Relaxed structures: Li5AgCl6

In Li5AgCl6, every Ag atom was replaced by Na, Cu or Au. Each began in the structure of Li5AgCl6, and the atoms and the lattice relaxed within its symmetry.

Li5AuCl6 (C2/m), held on the lattice of Li5AgCl6, relaxed in LDA (VASP):
{"group": "C2/m", "cell": {"a": 18.628, "b": 3.562, "c": 6.204, "beta": 109.32}, "sites": [["Au", "2b", 0, 0.5, 0], ["Cl", "4i", 0.0789, 0.5, 0.7705], ["Cl", "4i", 0.1018, 0, 0.3307], ["Cl", "4i", 0.2465, 0.5, 0.2306], ["Li", "2c", 0, 0, 0.5], ["Li", "4i", 0.1625, 0, 0.0243], ["Li", "4i", 0.1795, 0.5, 0.5147]]}
